Relaxed structures: PbGe

The amount of Al in PbGe was varied, by putting it in place of one Pb atom in cells of 32, 16 and 8 atoms. In each cell the atoms and the lattice relaxed.

Al substituting for Pb in PbGe (F-43m), 6.25% Al, relaxed in PBEsol (GPAW):
{"group": "I-43m", "cell": {"a": 12.529}, "sites": [["Al", "2a", 0, 0, 0], ["Ge", "8c", 0.1161, 0.1161, 0.1161], ["Ge", "24g", 0.1258, 0.1258, 0.6258], ["Pb", "6b", 0, 0, 0.5], ["Pb", "24g", 0.0026, 0.2473, 0.2473]]}

Al substituting for Pb in PbGe (F-43m), 6.25% Al, relaxed in PBE (VASP):
{"group": "I-43m", "cell": {"a": 12.824}, "sites": [["Al", "2a", 0, 0, 0], ["Ge", "8c", 0.1151, 0.1151, 0.1151], ["Ge", "24g", 0.1259, 0.3741, 0.3741], ["Pb", "6b", 0, 0, 0.5], ["Pb", "24g", 0.0025, 0.2471, 0.2471]]}

Al substituting for Pb in PbGe (F-43m), 6.25% Al, relaxed in LDA (CP2K):
{"group": "I-43m", "cell": {"a": 12.258}, "sites": [["Al", "2a", 0, 0, 0], ["Ge", "8c", 0.1168, 0.1168, 0.1168], ["Ge", "24g", 0.1256, 0.1256, 0.6258], ["Pb", "6b", 0, 0, 0.5], ["Pb", "24g", 0.0024, 0.2477, 0.2477]]}

Al substituting for Pb in PbGe (F-43m), 12.5% Al, relaxed in PBEsol (GPAW):
{"group": "F-43m", "cell": {"a": 12.451}, "sites": [["Al", "4d", 0.25, 0.25, 0.75], ["Ge", "16e", 0.1237, 0.1237, 0.1237], ["Ge", "16e", 0.1328, 0.1328, 0.6328], ["Pb", "4c", 0.25, 0.25, 0.25], ["Pb", "24f", 0, 0, 0.2548]]}

Al substituting for Pb in PbGe (F-43m), 12.5% Al, relaxed in PBE (VASP):
{"group": "F-43m", "cell": {"a": 12.737}, "sites": [["Al", "4d", 0.25, 0.25, 0.75], ["Ge", "16e", 0.1236, 0.1236, 0.1236], ["Ge", "16e", 0.1335, 0.1335, 0.6335], ["Pb", "4c", 0.25, 0.25, 0.25], ["Pb", "24f", 0, 0, 0.2549]]}

Al substituting for Pb in PbGe (F-43m), 12.5% Al, relaxed in LDA (CP2K):
{"group": "F-43m", "cell": {"a": 12.19}, "sites": [["Al", "4d", 0.25, 0.25, 0.75], ["Ge", "16e", 0.1238, 0.1238, 0.1238], ["Ge", "16e", 0.1322, 0.1322, 0.6322], ["Pb", "4c", 0.25, 0.25, 0.25], ["Pb", "24f", 0, 0, 0.2544]]}

Al substituting for Pb in PbGe (F-43m), 25% Al, relaxed in PBEsol (GPAW):
{"group": "P-43m", "cell": {"a": 6.157}, "sites": [["Al", "1a", 0, 0, 0], ["Ge", "4e", 0.2364, 0.2364, 0.7636], ["Pb", "3c", 0, 0.5, 0.5]]}

Al substituting for Pb in PbGe (F-43m), 25% Al, relaxed in PBE (VASP):
{"group": "P-43m", "cell": {"a": 6.284}, "sites": [["Al", "1a", 0, 0, 0], ["Ge", "4e", 0.2348, 0.2348, 0.7652], ["Pb", "3c", 0, 0.5, 0.5]]}

Al substituting for Pb in PbGe (F-43m), 25% Al, relaxed in LDA (CP2K):
{"group": "P-43m", "cell": {"a": 6.036}, "sites": [["Al", "1a", 0, 0, 0], ["Ge", "4e", 0.2374, 0.2374, 0.7626], ["Pb", "3c", 0, 0.5, 0.5]]}
